Relaxed structures: GdCuAs2

Films of GdCuAs2 with (100) faces were cut to different thicknesses. Each has the bulk's composition, and bare surfaces. The in-plane lattice was held at the bulk's, and all atoms relaxed.

GdCuAs2 (P4/nmm), spin-polarized, relaxed in PBE:
{"group": "P4/nmm", "origin": 2, "cell": {"a": 3.935, "c": 9.946}, "sites": [["As", "2a", 0.25, 0.75, 0], ["As", "2c", 0.25, 0.25, 0.343], ["Cu", "2b", 0.25, 0.75, 0.5], ["Gd", "2c", 0.25, 0.25, 0.7619]]}

The (100) surface of GdCuAs2 (P4/nmm), 3.9 Å film, spin-polarized, relaxed in PBE:
8
Lattice="3.9354 0 0 0 9.9461 0 0 0 14.9677" pbc="T T F"
As 1.968 5.665 5.774
As 0 0.386 6.754
Cu 0 4.592 6.759
Gd 0 7.475 6.924
Gd 1.968 2.471 8.044
Cu 1.968 5.354 8.209
As 1.968 9.561 8.214
As 0 4.281 9.194

The (100) surface of GdCuAs2 (P4/nmm), 5.9 Å film, spin-polarized, relaxed in PBE:
12
Lattice="3.9354 0 0 0 9.9461 0 0 0 16.9354" pbc="T T F"
As 1.968 6.199 6.221
As 0 0.151 6.52
Gd 1.968 2.391 6.559
Cu 0 5.029 6.865
As 1.968 0.12 8.468
As 0 3.163 8.468
Cu 1.968 5.166 8.468
Gd 0 7.724 8.468
Cu 0 5.029 10.07
As 0 0.151 10.416
Gd 1.968 2.391 10.377
As 1.968 6.199 10.715

The (100) surface of GdCuAs2 (P4/nmm), 7.9 Å film, spin-polarized, relaxed in PBE:
16
Lattice="3.9354 0 0 0 9.9461 0 0 0 18.9032" pbc="T T F"
As 1.968 5.862 6.2
As 0 0.14 6.521
Gd 1.968 2.587 6.733
Cu 0 4.845 6.978
Gd 0 7.554 8.098
As 1.968 0.088 8.186
Cu 1.968 4.927 8.601
As 0 3.145 8.75
As 1.968 6.801 10.154
Cu 0 5.019 10.302
As 0 9.858 10.717
Gd 1.968 2.392 10.806
Cu 1.968 5.101 11.925
Gd 0 7.359 12.17
As 1.968 9.806 12.382
As 0 4.084 12.704
